Zr2Br5Cl3 (P1)

Zr2Br5Cl3 was modelled from ZrCl4 (P2/c) by replacing 62.5% of the Cl by Br in an ordered pattern.

How was it computed?
We optimised the atoms and lattice with plane-wave PBE+D3(BJ) in VASP. We then ran the hybrid HSE06@PBE (GPAW) on the result. For comparison we relaxed it with the machine-learned potential PET-MAD-S 1.6+D3(BJ).

Computing times, on virtual CPUs of a shared server
Method | k-points | One run
PBE+D3(BJ) (VASP) | 4×3×4 | not given
TPSS (Quantum ESPRESSO) | 4×3×4 | 6.6 min on 8 CPUs
HSE06@PBE (GPAW) | 2×2×2 | not given
PET-MAD-S 1.6+D3(BJ) | n/a | under 1 s on 1 CPU
One run is the wall time to compute the 10-atom cell from scratch, at fixed geometry with those k-points, plus any analysis of its bands, orbitals and charges, which differs between methods.

The formation energy's elemental references include the Br2 molecule.

Where are the atoms?
The crystal is triclinic (P1). Its primitive cell in extended XYZ format, in Å:
10
Lattice="0.0231 -1.9602 6.1978 7.7634 0.0322 0.0392 0.027 6.3668 0.1164" pbc="T T T"
Br 2.855 -1.286 4.539
Br 6.919 2.662 1.637
Br 6.916 -1.362 4.722
Br 4.953 1.873 4.738
Br 2.864 2.507 1.689
Cl 0.837 1.738 4.946
Cl 5.057 5.756 1.682
Cl 0.84 5.857 1.439
Zr 6.542 4.82 0.147
Zr 1.284 -0.369 6.228

What does the calculation predict?
Property | Method and value
Band gap (eV) | PBE+D3(BJ) gives 2.80, HSE06@PBE gives 4.21
Formation energy (eV/atom) | PBE+D3(BJ) gives −1.739, PET-MAD-S 1.6+D3(BJ) gives −1.949
Volume per atom (Å³) | PBE+D3(BJ) gives 30.81, PET-MAD-S 1.6+D3(BJ) gives 30.59
Bulk modulus (GPa) | PET-MAD-S 1.6+D3(BJ) gives 12

In PBE+D3(BJ) the gap is nearly direct; the valence edge is mainly Br p; the conduction edge is mainly Zr d. Local-orbital LDA in the program SIESTA disagrees on the volume per atom, giving 28.18 Å³.

What is known of its stability?
At 0 K, PET-MAD-S 1.6+D3(BJ) finds no imaginary vibration in a supercell of 80 atoms.